Relaxed structures: Ga3AlAs2Sb2

In Ga3AlAs2Sb2, every Sb atom was replaced by P or Bi. Each began in the structure of Ga3AlAs2Sb2, and the atoms and the lattice relaxed within its symmetry.

Ga3AlAs2Sb2 (Pmm2), relaxed in r2SCAN (our DFT code):
{"group": "Pmm2", "cell": {"a": 4.181, "b": 4.182, "c": 11.806}, "sites": [["Al", "1a", 0, 0, 0.0096], ["As", "1c", 0.5, 0, 0.1249], ["As", "1c", 0.5, 0, 0.6246], ["Ga", "1a", 0, 0, 0.5085], ["Ga", "1d", 0.5, 0.5, 0.242], ["Ga", "1d", 0.5, 0.5, 0.7408], ["Sb", "1b", 0, 0.5, 0.3753], ["Sb", "1b", 0, 0.5, 0.8743]]}

Ga3AlAs2Sb2 (Pmm2), relaxed in optB88-vdW (VASP):
{"group": "Pmm2", "cell": {"a": 4.228, "b": 4.236, "c": 11.941}, "sites": [["Al", "1a", 0, 0, 0.0095], ["As", "1c", 0.5, 0, 0.1242], ["As", "1c", 0.5, 0, 0.6249], ["Ga", "1a", 0, 0, 0.5083], ["Ga", "1d", 0.5, 0.5, 0.2415], ["Ga", "1d", 0.5, 0.5, 0.7414], ["Sb", "1b", 0, 0.5, 0.375], ["Sb", "1b", 0, 0.5, 0.8751]]}

Ga3AlAs2Sb2 (Pmm2), relaxed in SCAN+rVV10 (VASP):
{"group": "Pmm2", "cell": {"a": 4.174, "b": 4.176, "c": 11.743}, "sites": [["Al", "1a", 0, 0, 0.0099], ["As", "1c", 0.5, 0, 0.1249], ["As", "1c", 0.5, 0, 0.6245], ["Ga", "1a", 0, 0, 0.5083], ["Ga", "1d", 0.5, 0.5, 0.2421], ["Ga", "1d", 0.5, 0.5, 0.7411], ["Sb", "1b", 0, 0.5, 0.3752], ["Sb", "1b", 0, 0.5, 0.8742]]}

Ga3AlAs2P2 (Pmm2), relaxed in r2SCAN (our DFT code):
{"group": "Pmm2", "cell": {"a": 3.936, "b": 3.936, "c": 11.114}, "sites": [["Al", "1a", 0, 0, 0.9959], ["As", "1c", 0.5, 0, 0.1251], ["As", "1c", 0.5, 0, 0.6247], ["Ga", "1a", 0, 0, 0.4956], ["Ga", "1d", 0.5, 0.5, 0.2546], ["Ga", "1d", 0.5, 0.5, 0.7538], ["P", "1b", 0, 0.5, 0.3752], ["P", "1b", 0, 0.5, 0.8751]]}

Ga3AlAs2P2 (Pmm2), relaxed in PBEsol (our DFT code):
{"group": "Pmm2", "cell": {"a": 3.93, "b": 3.931, "c": 11.091}, "sites": [["Al", "1a", 0, 0, 0.9957], ["As", "1c", 0.5, 0, 0.1254], ["As", "1c", 0.5, 0, 0.6246], ["Ga", "1a", 0, 0, 0.4955], ["Ga", "1d", 0.5, 0.5, 0.2549], ["Ga", "1d", 0.5, 0.5, 0.7538], ["P", "1b", 0, 0.5, 0.3753], ["P", "1b", 0, 0.5, 0.8748]]}

Ga3AlAs2P2 (Pmm2), relaxed in optB88-vdW (VASP):
{"group": "Pmm2", "cell": {"a": 3.974, "b": 3.975, "c": 11.216}, "sites": [["Al", "1a", 0, 0, 0.0045], ["As", "1b", 0, 0.5, 0.375], ["As", "1b", 0, 0.5, 0.8758], ["Ga", "1a", 0, 0, 0.5047], ["Ga", "1d", 0.5, 0.5, 0.2454], ["Ga", "1d", 0.5, 0.5, 0.7457], ["P", "1c", 0.5, 0, 0.1239], ["P", "1c", 0.5, 0, 0.6251]]}

Ga3AlAs2P2 (Pmm2), relaxed in SCAN+rVV10 (VASP):
{"group": "Pmm2", "cell": {"a": 3.927, "b": 3.927, "c": 11.097}, "sites": [["Al", "1a", 0, 0, 0.0043], ["As", "1b", 0, 0.5, 0.3751], ["As", "1b", 0, 0.5, 0.8752], ["Ga", "1a", 0, 0, 0.5042], ["Ga", "1d", 0.5, 0.5, 0.2459], ["Ga", "1d", 0.5, 0.5, 0.7457], ["P", "1c", 0.5, 0, 0.1246], ["P", "1c", 0.5, 0, 0.6249]]}

Ga3AlAs2Bi2 (Pmm2), relaxed in PBEsol (our DFT code):
{"group": "Pmm2", "cell": {"a": 4.234, "b": 4.246, "c": 12.02}, "sites": [["Al", "1a", 0, 0, 0.0131], ["As", "1c", 0.5, 0, 0.1249], ["As", "1c", 0.5, 0, 0.6249], ["Bi", "1b", 0, 0.5, 0.3754], ["Bi", "1b", 0, 0.5, 0.8746], ["Ga", "1a", 0, 0, 0.5124], ["Ga", "1d", 0.5, 0.5, 0.2377], ["Ga", "1d", 0.5, 0.5, 0.737]]}

Ga3AlAs2Bi2 (Pmm2), relaxed in optB88-vdW (VASP):
{"group": "Pmm2", "cell": {"a": 4.291, "b": 4.316, "c": 12.206}, "sites": [["Al", "1a", 0, 0, 0.0129], ["As", "1c", 0.5, 0, 0.1239], ["As", "1c", 0.5, 0, 0.6253], ["Bi", "1b", 0, 0.5, 0.3754], ["Bi", "1b", 0, 0.5, 0.8755], ["Ga", "1a", 0, 0, 0.512], ["Ga", "1d", 0.5, 0.5, 0.2374], ["Ga", "1d", 0.5, 0.5, 0.7377]]}

Ga3AlAs2Bi2 (Pmm2), relaxed in SCAN+rVV10 (VASP):
{"group": "Pmm2", "cell": {"a": 4.22, "b": 4.231, "c": 11.988}, "sites": [["Al", "1a", 0, 0, 0.0127], ["As", "1c", 0.5, 0, 0.1245], ["As", "1c", 0.5, 0, 0.6249], ["Bi", "1b", 0, 0.5, 0.3756], ["Bi", "1b", 0, 0.5, 0.8742], ["Ga", "1a", 0, 0, 0.5122], ["Ga", "1d", 0.5, 0.5, 0.2385], ["Ga", "1d", 0.5, 0.5, 0.7374]]}

Ga3AlAs2Bi2 (Pmm2), held on the lattice of Ga3AlAs2Sb2, relaxed in r2SCAN (our DFT code):
{"group": "Pmm2", "cell": {"a": 4.181, "b": 4.182, "c": 11.806}, "sites": [["Al", "1a", 0, 0, 0.0133], ["As", "1c", 0.5, 0, 0.1245], ["As", "1c", 0.5, 0, 0.6248], ["Bi", "1b", 0, 0.5, 0.3752], ["Bi", "1b", 0, 0.5, 0.8745], ["Ga", "1a", 0, 0, 0.5128], ["Ga", "1d", 0.5, 0.5, 0.2377], ["Ga", "1d", 0.5, 0.5, 0.7372]]}

Ga3AlAs2Bi2 (Pmm2), held on the lattice of Ga3AlAs2Sb2, relaxed in PBEsol (our DFT code):
{"group": "Pmm2", "cell": {"a": 4.173, "b": 4.174, "c": 11.765}, "sites": [["Al", "1a", 0, 0, 0.9865], ["As", "1b", 0, 0.5, 0.3752], ["As", "1b", 0, 0.5, 0.8752], ["Bi", "1c", 0.5, 0, 0.1255], ["Bi", "1c", 0.5, 0, 0.6247], ["Ga", "1a", 0, 0, 0.487], ["Ga", "1d", 0.5, 0.5, 0.2633], ["Ga", "1d", 0.5, 0.5, 0.7626]]}

Ga3AlAs2Bi2 (Pmm2), held on the lattice of Ga3AlAs2Sb2, relaxed in optB88-vdW (VASP):
{"group": "Pmm2", "cell": {"a": 4.229, "b": 4.236, "c": 11.941}, "sites": [["Al", "1a", 0, 0, 0.0134], ["As", "1c", 0.5, 0, 0.1239], ["As", "1c", 0.5, 0, 0.6251], ["Bi", "1b", 0, 0.5, 0.3752], ["Bi", "1b", 0, 0.5, 0.8752], ["Ga", "1a", 0, 0, 0.5126], ["Ga", "1d", 0.5, 0.5, 0.2372], ["Ga", "1d", 0.5, 0.5, 0.7374]]}

Ga3AlAs2Bi2 (Pmm2), held on the lattice of Ga3AlAs2Sb2, relaxed in SCAN+rVV10 (VASP):
{"group": "Pmm2", "cell": {"a": 4.174, "b": 4.176, "c": 11.742}, "sites": [["Al", "1a", 0, 0, 0.0132], ["As", "1c", 0.5, 0, 0.1246], ["As", "1c", 0.5, 0, 0.6248], ["Bi", "1b", 0, 0.5, 0.3754], ["Bi", "1b", 0, 0.5, 0.8743], ["Ga", "1a", 0, 0, 0.5124], ["Ga", "1d", 0.5, 0.5, 0.2382], ["Ga", "1d", 0.5, 0.5, 0.737]]}
